Computed properties of ZrCu2In (Pmmm)

This crystal was modelled from ZrIr2In (Pmmm) by replacing Ir by Cu.

r2SCAN: meta-GGA DFT, gave the structure
HSE06: hybrid DFT, relaxed for itself

Computing times, on virtual CPUs of a shared AMD EPYC server
Method | k-points | One run
r2SCAN | 13×11×7 | 58 s on 1 CPU
r2SCAN+SOC | 13×11×7 | 1.8 min on 1 CPU
HSE06 | 11×9×6 | 50 s on 4 CPUs
HISS | 11×9×6 | 51 s on 4 CPUs
One run is the wall time to compute the 4-atom cell from scratch, at fixed geometry with those k-points, plus any analysis of its bands, orbitals and charges, which differs between methods.

The cell's proportions changed by 38% as it relaxed. The plasma energy is the unscreened one, from the bands' slopes on the Fermi surface, which was sampled on a fine grid of its own, and not on the k-mesh. It is not the plasmon's energy, which is shifted by transitions between bands. Among metals that have been measured, Drude fits to optical data mostly come within 10% of such values for simple and noble metals. They are up to about 40% lower for transition metals and their compounds, and lower still for strongly correlated ones. The mean over directions is a root mean square. The product ρλ of resistivity and mean free path follows from the Fermi surface alone, which was sampled on a fine grid of its own, and not on the k-mesh. It assumes one mean free path λ for all electrons, and gives neither ρ nor λ by itself. The smaller it is, the less resistivity a thin film's or wire's surfaces add. As a guide to real films it is rough: among metals that have been measured, fits to resistivity against thickness match it for some, and are larger for most, at times tenfold. The mean over directions is a harmonic one. HSE06 tends to make a metal's bands too wide and its moments too large, so a GGA is often nearer to measurement.

The crystal is orthorhombic (Pmmm). Its primitive cell in extended XYZ format, in Å:
4
Lattice="3.2325 0 0 0 2.9976 0 0 0 6.9242" pbc="T T T"
Zr 1.616 1.499 0
In 1.616 1.499 3.462
Cu 0 0 1.785
Cu 0 0 5.139

Method | Formation energy (eV/atom) | Volume per atom (Å³) | Drude plasma energy (mean over directions), in eV | Resistivity times mean free path, ρλ (mean over directions), in 10⁻¹⁶ Ω m²
r2SCAN | −0.087 | 16.77 | 5.90 | 9.6
HSE06 | −0.087 | 17.06 | n/a | n/a

It has no band gap in r2SCAN. It has none in HSE06 or HISS either. The machine-learned potential SevenNet-l3i5 has no result, as it relaxes the parent to another structure.

A sample of this composition has been made, with a cell that fits Fm-3m (Zaremba et al., 1999).

At 0 K, PBEsol in a DFT program finds an imaginary vibration in a supercell of 128 atoms, which may only come from too few k-points.